Cubic Ba2YAsO6 from first principles

This crystal was modelled from Ba2ScAsO6 (Fm-3m) by replacing Sc by Y.

VASP relaxed the cell in r2SCAN, with PBE PAW potentials (O, As, Y_sv, Ba_sv_GW), a 520 eV cutoff, Gaussian smearing of 0.02 eV. That geometry also served for G0W0@HSE06 (VASP).

Computing times, on virtual CPUs of a shared AMD EPYC server
Method | k-points | One run
r2SCAN (VASP) | 6×6×6 | 3.3 min on 1 CPU
MS2 (VASP) | 6×6×6 | 6.3 min on 1 CPU
HSE06 (VASP) | 3×3×3 | 5.4 min on 6 CPUs
DD-RSH-CAM (VASP) | 3×3×3 | 7 min on 6 CPUs
G0W0@HSE06 (VASP) | 2×2×2 | 8.6 min on 8 CPUs
evGW0@r2SCAN (VASP) | 2×2×2 | 5.4 min on 6 CPUs
G0W0+BSE (VASP) | 5×5×5 | 14 min on 16 CPUs
One run is the wall time to compute the 10-atom cell from scratch, at fixed geometry with those k-points, plus any analysis of its bands, orbitals and charges, which differs between methods. One run of DD-RSH-CAM (VASP) leaves out the run for its permittivity. The time of a method with +BSE in its name includes its semilocal bands and screening, but not the run whose gap it borrows.

The G0W0@HSE06 gap is rough, as its basis and k-mesh aren't fully converged. For the thermal conductivity, force constants were fitted to randomly displaced supercells, with k-meshes of their own, for the phonons' Boltzmann equation with three-phonon, four-phonon and isotope scattering. The crystal is perfect, ordered and at its 0 K volume, and conduction and scattering by electrons are left out. With r2SCAN or PBEsol, half of about 90 measured crystals came within a fifth and nine in ten within a factor of 2, not counting the softest and most anharmonic, for which no value is given. Heat that tunnels between modes is added, by Wigner's formula. Where no program gave Born charges under r2SCAN, PBEsol's were used, which in eleven tests changed a value by up to 4%. A learned potential lacks long-range dipole forces, and is typically 10 to 25% from DFT.

The crystal is cubic (Fm-3m). Its primitive cell in POSCAR format:
Ba2YAsO6
1.0
0 4.0984 4.0984
4.0984 0 4.0984
4.0984 4.0984 0
O Y As Ba
6 1 1 2
Direct
0.7272 0.2728 0.2728
0.2728 0.7272 0.7272
0.2728 0.7272 0.2728
0.7272 0.2728 0.7272
0.2728 0.2728 0.7272
0.7272 0.7272 0.2728
0 0 0
0.5 0.5 0.5
0.25 0.25 0.25
0.75 0.75 0.75

Method | Band gap (eV) | Formation energy (eV/atom) | Volume per atom (Å³) | Mean lattice thermal conductivity at 300 K (W/(m K))
r2SCAN | 4.13 | −2.898 | 13.77 | 8.77
G0W0@HSE06 | 6.30 | n/a | n/a | n/a

In r2SCAN the gap is nearly direct; the valence edge is mainly O p; the conduction edge is mainly As s, O p and Y d. The self-consistent evGW0@r2SCAN in the program VASP gives a band gap of 6.15 eV. The machine-learned potential PET-OMat-S disagrees on the mean lattice thermal conductivity at 300 K, giving 6.42 W/(m K). Excitons were added by the Bethe-Salpeter equation (G0W0+BSE, in VASP), on PBEsol bands moved rigidly to the gap of G0W0@HSE06. In tests, such excitons' binding energies lay up to 35% above those of published calculations. The ions are held still. In a polar crystal their screening weakens the real binding, at times severalfold if it is well under 1 eV. The equation's k-mesh and limited bands can put its refractive index 5% off, or 10% near the absorption edge. Too narrow a borrowed gap puts the excitons too low by as much, and an index too high. In G0W0+BSE, the lowest direct exciton's binding energy is 0.56 eV and the mean refractive index at 589 nm is 2.03. The binding energy counts from the smallest direct gap, and that exciton is dark or weak.

At 0 K, r2SCAN finds no imaginary vibration at the zone centre.